Relaxed structures: Ba2YZrO6

One point defect at a time was put into Ba2YZrO6: O vacancy (5-fold site); O vacancy (4-fold site); Zr-on-Ba antisite. The perfect cell has 30 atoms. Its lattice was held, and the atoms relaxed.

A neutral O vacancy (5-fold site) in Ba2YZrO6 (C2/m), 30-atom cell, relaxed in r2SCAN:
29
Lattice="-3.5341 0 4.9834 6.9803 0 4.982 5.2572 9.1029 -0.0007" pbc="T T T"
Ba 1.759 3.18 1.242
O 4.507 4.59 1.379
O 4.699 7.565 1.51
Zr 3.53 6.096 2.495
Zr 3.572 0 2.652
O 2.278 1.429 3.351
O 7.535 7.674 3.35
O 2.463 4.6 3.556
Ba -0.022 0 3.74
Ba 5.277 3.199 3.742
O 2.596 7.605 3.678
O 5.004 5.914 3.95
O 4.958 0 4.045
O -0.254 3.188 3.95
Y 6.862 0 4.985
Y 1.721 2.974 4.953
Y 6.978 6.128 4.952
O 3.703 2.853 6.036
O 8.96 6.25 6.035
Ba 3.482 5.923 6.225
O 0.776 1.39 6.282
O 6.034 7.713 6.281
Ba 3.469 0 6.394
O 6.23 4.513 6.362
O 6.422 1.538 6.493
Zr 5.253 3.007 7.478
O 4.186 4.502 8.538
O 4.319 1.498 8.66
Ba 7 5.904 8.725

A neutral O vacancy (5-fold site) in Ba2YZrO6 (C2/m), 30-atom cell, relaxed in PBEsol:
29
Lattice="-3.5071 0 4.9529 6.9171 0 4.9443 5.2121 9.0176 -0.0043" pbc="T T T"
Ba 1.742 3.142 1.235
O 4.5 4.545 1.381
O 4.696 7.494 1.521
Zr 3.5 6.04 2.47
Zr 3.531 0 2.64
O 2.225 1.42 3.308
O 7.438 7.598 3.304
O 2.413 4.552 3.504
O 2.561 7.537 3.643
Ba -0.026 0 3.713
Ba 5.233 3.175 3.705
O -0.275 3.179 3.958
O 4.937 5.838 3.954
O 4.889 0 4.053
Y 1.706 2.945 4.916
Y 6.918 6.073 4.911
Y 6.798 0 4.955
O 3.692 2.812 5.958
O 8.904 6.206 5.954
O 0.774 1.377 6.244
Ba 3.447 5.876 6.183
O 5.987 7.64 6.24
O 6.205 4.473 6.33
Ba 3.422 0 6.361
O 6.401 1.524 6.47
Zr 5.205 2.978 7.419
O 4.118 4.466 8.452
O 4.266 1.481 8.591
Ba 6.938 5.843 8.653

A neutral O vacancy (4-fold site) in Ba2YZrO6 (C2/m), 30-atom cell, relaxed in r2SCAN:
29
Lattice="-3.5341 0 4.9834 6.9803 0 4.982 5.2572 9.1029 -0.0007" pbc="T T T"
Ba 1.671 3.199 1.236
O 4.392 7.502 1.306
O 4.427 4.464 1.543
Zr 3.397 0.138 2.53
Zr 3.475 6.067 2.556
O 2.497 1.659 3.339
O 2.419 7.566 3.534
O 7.97 7.56 3.534
O 7.547 4.391 3.65
Ba -0.146 0.062 3.678
O 5.091 0.063 3.749
Ba 5.225 2.998 3.802
O 2.508 4.672 3.797
O -0.248 3.178 3.937
O 5.023 6.347 3.963
Y 7.014 6.01 4.851
Y -3.499 0.005 4.988
Y 1.693 2.975 5.03
O 1.067 0.971 6.036
O 3.756 8.797 6.02
O 3.665 2.891 6.074
Ba 3.383 6.016 6.197
O 8.808 6.046 6.166
Ba 3.64 0.047 6.325
O 6.307 1.676 6.341
O 6.034 4.766 6.453
Zr 5.22 3.088 7.475
O 4.382 1.502 8.576
Ba 7.042 6.051 8.855

A neutral O vacancy (4-fold site) in Ba2YZrO6 (C2/m), 30-atom cell, relaxed in PBEsol:
29
Lattice="-3.5071 0 4.9529 6.9171 0 4.9443 5.2121 9.0176 -0.0043" pbc="T T T"
Ba 1.656 3.194 1.239
O 4.392 7.441 1.33
O 4.416 4.41 1.557
Zr 3.363 0.13 2.501
Zr 3.451 6.007 2.542
O 2.431 1.64 3.288
O 7.882 7.457 3.448
O 2.343 7.488 3.487
O 7.432 4.338 3.609
Ba -0.144 0.07 3.656
O 2.45 4.619 3.749
O 5.007 0.08 3.779
Ba 5.177 2.945 3.769
O -0.284 3.146 3.968
O 4.946 6.308 3.982
Y 6.947 5.96 4.812
Y -3.469 0.01 4.961
Y 1.676 2.938 4.999
O 3.744 8.708 5.928
O 1.095 0.937 6.004
O 3.662 2.865 5.99
O 8.771 5.993 6.067
Ba 3.357 5.968 6.157
Ba 3.626 0.051 6.284
O 6.284 1.678 6.307
O 6.011 4.751 6.453
Zr 5.175 3.072 7.424
O 4.322 1.471 8.48
Ba 6.975 5.997 8.8

A neutral Zr-on-Ba antisite in Ba2YZrO6 (C2/m), 30-atom cell, relaxed in r2SCAN (doubtful: the result may have an error that comes from the set-up or the analysis):
30
Lattice="-3.5341 0 4.9834 6.9803 0 4.982 5.2572 9.1029 -0.0007" pbc="T T T"
Ba 1.748 3.028 1.257
O -0.483 1.304 1.886
O 4.774 7.799 1.885
Zr 3.48 6.06 2.533
Zr 0.177 0 3.415
O 1.92 1.264 3.431
O 2.523 4.467 3.45
O 7.177 7.839 3.43
O 2.261 7.416 3.634
Ba 5.266 3.185 3.735
O -0.312 3.17 4.024
O 4.946 5.933 4.024
O 4.869 0 4.082
Y -3.447 0 4.934
Y 1.701 2.999 5.002
Y 6.958 6.104 5.001
O -1.015 0 5.091
O 3.776 2.82 5.955
O 9.033 6.283 5.954
Ba 3.471 6.075 6.239
O 6.321 4.341 6.281
O 1.064 4.762 6.282
Ba 3.467 0 6.362
O 0.925 1.579 6.638
O 6.182 7.524 6.637
Zr 0.039 0 7.522
Zr 5.203 3.043 7.515
O 4.246 4.636 8.432
O 3.984 1.687 8.617
Ba 6.989 5.918 8.718

A neutral Zr-on-Ba antisite in Ba2YZrO6 (C2/m), 30-atom cell, relaxed in PBEsol (doubtful: the result may have an error that comes from the set-up or the analysis):
30
Lattice="-3.5071 0 4.9529 6.9171 0 4.9443 5.2121 9.0176 -0.0043" pbc="T T T"
Ba 1.732 2.985 1.25
O -0.477 1.294 1.877
O 4.735 7.723 1.873
Zr 3.449 6.006 2.505
Zr 0.166 0 3.404
O 1.895 1.255 3.405
O 2.488 4.415 3.405
O 7.107 7.763 3.4
O 2.227 7.35 3.599
Ba 5.221 3.163 3.703
O -0.321 3.139 4.016
O 4.891 5.878 4.012
O 4.817 0 4.068
Y -3.431 0 4.912
Y 1.69 2.972 4.967
Y 6.902 6.046 4.963
O -1.018 0 5.09
O 3.754 2.78 5.889
O 8.966 6.238 5.885
O 6.286 4.294 6.234
O 1.074 4.723 6.238
Ba 3.437 6.033 6.199
Ba 3.427 0 6.323
O 0.923 1.574 6.602
O 6.135 7.444 6.597
Zr 0.026 0 7.474
Zr 5.154 3.012 7.454
O 4.193 4.603 8.354
O 3.932 1.667 8.547
Ba 6.926 5.854 8.652
